Relaxed structures: Cs4HClBr2

One point defect at a time was put into Cs4HClBr2: H vacancy; Br-on-Cl antisite; Br vacancy (site 2 of 2). The perfect cell has 32 atoms. Its lattice was held, and the atoms relaxed.

Cs4HClBr2 (P2/m), relaxed in r2SCAN+D3(BJ)-ATM:
{"group": "P2/m", "cell": {"a": 8.563, "b": 4.943, "c": 8.597, "beta": 109.3}, "sites": [["Br", "1f", 0, 0.5, 0.5], ["Br", "1g", 0.5, 0, 0.5], ["Cl", "1e", 0.5, 0.5, 0], ["Cs", "2m", 0.2468, 0, 0.7697], ["Cs", "2n", 0.2343, 0.5, 0.2263], ["H", "1a", 0, 0, 0]]}

A neutral H vacancy in Cs4HClBr2 (P2/m), 32-atom cell, spin-polarized, relaxed in HSE06:
{"group": "C2/m", "cell": {"a": 17.326, "b": 20.021, "c": 10.041, "beta": 125.18}, "sites": [["Br", "2c", 0, 0, 0.5], ["Br", "2d", 0, 0.5, 0.5], ["Br", "4h", 0, 0.2568, 0.5], ["Br", "8j", 0.2499, 0.1254, 0.5021], ["Cl", "8j", 0.2494, 0.3742, 0.0019], ["Cs", "4i", 0.2425, 0.5, 0.2347], ["Cs", "4i", 0.2489, 0, 0.2407], ["Cs", "8j", 0.0034, 0.377, 0.7755], ["Cs", "8j", 0.0041, 0.132, 0.7596], ["Cs", "8j", 0.2375, 0.2483, 0.2302], ["H", "2b", 0, 0.5, 0], ["H", "4g", 0, 0.2535, 0]]}

A neutral H vacancy in Cs4HClBr2 (P2/m), 32-atom cell, spin-polarized, relaxed in PBEsol:
{"group": "C2/m", "cell": {"a": 16.951, "b": 19.582, "c": 9.833, "beta": 125.16}, "sites": [["Br", "2c", 0, 0, 0.5], ["Br", "2d", 0, 0.5, 0.5], ["Br", "4h", 0, 0.2579, 0.5], ["Br", "8j", 0.2498, 0.1253, 0.502], ["Cl", "8j", 0.2496, 0.3743, 0.002], ["Cs", "4i", 0.2415, 0.5, 0.2334], ["Cs", "4i", 0.2482, 0, 0.2397], ["Cs", "8j", 0.0036, 0.3774, 0.7771], ["Cs", "8j", 0.0042, 0.1326, 0.7599], ["Cs", "8j", 0.2367, 0.2483, 0.2292], ["H", "2b", 0, 0.5, 0], ["H", "4g", 0, 0.2534, 0]]}

A neutral H vacancy in Cs4HClBr2 (P2/m), 32-atom cell, spin-polarized, relaxed in r2SCAN:
{"group": "C2/m", "cell": {"a": 17.252, "b": 19.924, "c": 9.995, "beta": 125.21}, "sites": [["Br", "2c", 0, 0, 0.5], ["Br", "2d", 0, 0.5, 0.5], ["Br", "4h", 0, 0.2576, 0.5], ["Br", "8j", 0.2499, 0.3746, 0.4974], ["Cl", "8j", 0.2495, 0.3743, 0.002], ["Cs", "4i", 0.2415, 0.5, 0.2329], ["Cs", "4i", 0.2477, 0, 0.2392], ["Cs", "8j", 0.0038, 0.3773, 0.7773], ["Cs", "8j", 0.0043, 0.1322, 0.7608], ["Cs", "8j", 0.2371, 0.2483, 0.2293], ["H", "2b", 0, 0.5, 0], ["H", "4g", 0, 0.253, 0]]}

A neutral H vacancy in Cs4HClBr2 (P2/m), 32-atom cell, spin-polarized, relaxed in r2SCAN+D3(BJ)-ATM:
{"group": "C2/m", "cell": {"a": 17.127, "b": 19.772, "c": 9.928, "beta": 125.19}, "sites": [["Br", "2c", 0, 0, 0.5], ["Br", "2d", 0, 0.5, 0.5], ["Br", "4h", 0, 0.2578, 0.5], ["Br", "8j", 0.2499, 0.3747, 0.4975], ["Cl", "8j", 0.2495, 0.3743, 0.0019], ["Cs", "4i", 0.2405, 0.5, 0.2319], ["Cs", "4i", 0.2467, 0, 0.2381], ["Cs", "8j", 0.0038, 0.3773, 0.7785], ["Cs", "8j", 0.0043, 0.1321, 0.7622], ["Cs", "8j", 0.2365, 0.2483, 0.2285], ["H", "2b", 0, 0.5, 0], ["H", "4g", 0, 0.2528, 0]]}

A neutral Br-on-Cl antisite in Cs4HClBr2 (P2/m), 32-atom cell, relaxed in HSE06:
{"group": "C2/m", "cell": {"a": 17.326, "b": 20.021, "c": 10.041, "beta": 125.18}, "sites": [["Br", "2a", 0, 0, 0], ["Br", "2c", 0, 0, 0.5], ["Br", "2d", 0, 0.5, 0.5], ["Br", "4h", 0, 0.2531, 0.5], ["Br", "8j", 0.25, 0.3748, 0.4985], ["Cl", "2b", 0, 0.5, 0], ["Cl", "4g", 0, 0.2501, 0], ["Cs", "4i", 0.2468, 0.5, 0.2293], ["Cs", "4i", 0.2493, 0.5, 0.7663], ["Cs", "8j", 0.0101, 0.3755, 0.7694], ["Cs", "8j", 0.0106, 0.1279, 0.7627], ["Cs", "8j", 0.2458, 0.249, 0.2286], ["H", "8j", 0.2491, 0.3743, 0.0006]]}

A neutral Br-on-Cl antisite in Cs4HClBr2 (P2/m), 32-atom cell, relaxed in PBEsol:
{"group": "C2/m", "cell": {"a": 16.951, "b": 19.582, "c": 9.833, "beta": 125.16}, "sites": [["Br", "2a", 0, 0, 0], ["Br", "2c", 0, 0, 0.5], ["Br", "2d", 0, 0.5, 0.5], ["Br", "4h", 0, 0.2535, 0.5], ["Br", "8j", 0.2499, 0.1251, 0.5011], ["Cl", "2b", 0, 0.5, 0], ["Cl", "4g", 0, 0.2501, 0], ["Cs", "4i", 0.2467, 0.5, 0.2283], ["Cs", "4i", 0.2494, 0.5, 0.7678], ["Cs", "8j", 0.0107, 0.3756, 0.7705], ["Cs", "8j", 0.0114, 0.128, 0.7635], ["Cs", "8j", 0.2457, 0.249, 0.2276], ["H", "8j", 0.2492, 0.3743, 0.0008]]}

A neutral Br-on-Cl antisite in Cs4HClBr2 (P2/m), 32-atom cell, relaxed in r2SCAN:
{"group": "C2/m", "cell": {"a": 17.252, "b": 19.924, "c": 9.995, "beta": 125.21}, "sites": [["Br", "2a", 0, 0, 0], ["Br", "2c", 0, 0, 0.5], ["Br", "2d", 0, 0.5, 0.5], ["Br", "4h", 0, 0.2537, 0.5], ["Br", "8j", 0.2499, 0.1251, 0.5013], ["Cl", "2b", 0, 0.5, 0], ["Cl", "4g", 0, 0.25, 0], ["Cs", "4i", 0.2466, 0.5, 0.2277], ["Cs", "4i", 0.2494, 0.5, 0.7679], ["Cs", "8j", 0.0106, 0.3756, 0.7707], ["Cs", "8j", 0.0113, 0.1281, 0.7634], ["Cs", "8j", 0.2455, 0.2489, 0.2272], ["H", "8j", 0.2492, 0.3743, 0.0008]]}

A neutral Br-on-Cl antisite in Cs4HClBr2 (P2/m), 32-atom cell, relaxed in r2SCAN+D3(BJ)-ATM:
{"group": "C2/m", "cell": {"a": 17.127, "b": 19.772, "c": 9.928, "beta": 125.19}, "sites": [["Br", "2a", 0, 0, 0], ["Br", "2c", 0, 0, 0.5], ["Br", "2d", 0, 0.5, 0.5], ["Br", "4h", 0, 0.2539, 0.5], ["Br", "8j", 0.2498, 0.1251, 0.5014], ["Cl", "2b", 0, 0.5, 0], ["Cl", "4g", 0, 0.25, 0], ["Cs", "4i", 0.2465, 0.5, 0.2263], ["Cs", "4i", 0.2494, 0.5, 0.7692], ["Cs", "8j", 0.0114, 0.3757, 0.7717], ["Cs", "8j", 0.0121, 0.1282, 0.7642], ["Cs", "8j", 0.2455, 0.2489, 0.226], ["H", "8j", 0.2492, 0.3744, 0.0008]]}

A neutral Br vacancy (site 2 of 2) in Cs4HClBr2 (P2/m), 32-atom cell, spin-polarized, relaxed in HSE06:
{"group": "C2/m", "cell": {"a": 17.326, "b": 20.021, "c": 10.041, "beta": 125.18}, "sites": [["Br", "2d", 0, 0.5, 0.5], ["Br", "4h", 0, 0.2498, 0.5], ["Br", "8j", 0.2498, 0.125, 0.4998], ["Cl", "8j", 0.2496, 0.3748, 0.9993], ["Cs", "4i", 0.2373, 0.5, 0.2293], ["Cs", "4i", 0.2389, 0, 0.2313], ["Cs", "8j", 0.0035, 0.375, 0.77], ["Cs", "8j", 0.0039, 0.1263, 0.7736], ["Cs", "8j", 0.2405, 0.2503, 0.2331], ["H", "2a", 0, 0, 0], ["H", "2b", 0, 0.5, 0], ["H", "4g", 0, 0.2499, 0]]}

A neutral Br vacancy (site 2 of 2) in Cs4HClBr2 (P2/m), 32-atom cell, spin-polarized, relaxed in PBEsol:
{"group": "C2/m", "cell": {"a": 16.951, "b": 19.582, "c": 9.833, "beta": 125.16}, "sites": [["Br", "2d", 0, 0.5, 0.5], ["Br", "4h", 0, 0.2495, 0.5], ["Br", "8j", 0.2496, 0.1249, 0.4997], ["Cl", "8j", 0.2497, 0.3749, 0.9996], ["Cs", "4i", 0.2357, 0.5, 0.2275], ["Cs", "4i", 0.2382, 0, 0.2303], ["Cs", "8j", 0.0036, 0.375, 0.7711], ["Cs", "8j", 0.0041, 0.1265, 0.7754], ["Cs", "8j", 0.2399, 0.2503, 0.2322], ["H", "2a", 0, 0, 0], ["H", "2b", 0, 0.5, 0], ["H", "4g", 0, 0.2504, 0]]}

A neutral Br vacancy (site 2 of 2) in Cs4HClBr2 (P2/m), 32-atom cell, spin-polarized, relaxed in r2SCAN:
{"group": "C2/m", "cell": {"a": 17.252, "b": 19.924, "c": 9.995, "beta": 125.21}, "sites": [["Br", "2d", 0, 0.5, 0.5], ["Br", "4h", 0, 0.2502, 0.5], ["Br", "8j", 0.25, 0.3749, 0.5002], ["Cl", "8j", 0.2496, 0.3748, 0.9993], ["Cs", "4i", 0.2373, 0.5, 0.229], ["Cs", "4i", 0.2386, 0, 0.2304], ["Cs", "8j", 0.0038, 0.3751, 0.772], ["Cs", "8j", 0.0041, 0.1261, 0.7744], ["Cs", "8j", 0.2397, 0.2502, 0.2317], ["H", "2a", 0, 0, 0], ["H", "2b", 0, 0.5, 0], ["H", "4g", 0, 0.25, 0]]}

A neutral Br vacancy (site 2 of 2) in Cs4HClBr2 (P2/m), 32-atom cell, spin-polarized, relaxed in r2SCAN+D3(BJ)-ATM:
{"group": "C2/m", "cell": {"a": 17.127, "b": 19.772, "c": 9.928, "beta": 125.19}, "sites": [["Br", "2d", 0, 0.5, 0.5], ["Br", "4h", 0, 0.2503, 0.5], ["Br", "8j", 0.2498, 0.3749, 0.5], ["Cl", "8j", 0.2497, 0.3748, 0.9994], ["Cs", "4i", 0.2376, 0.5, 0.2292], ["Cs", "4i", 0.2382, 0, 0.2298], ["Cs", "8j", 0.0039, 0.3751, 0.7735], ["Cs", "8j", 0.0041, 0.1257, 0.7746], ["Cs", "8j", 0.2387, 0.2501, 0.2304], ["H", "2a", 0, 0, 0], ["H", "2b", 0, 0.5, 0], ["H", "4g", 0, 0.2498, 0]]}
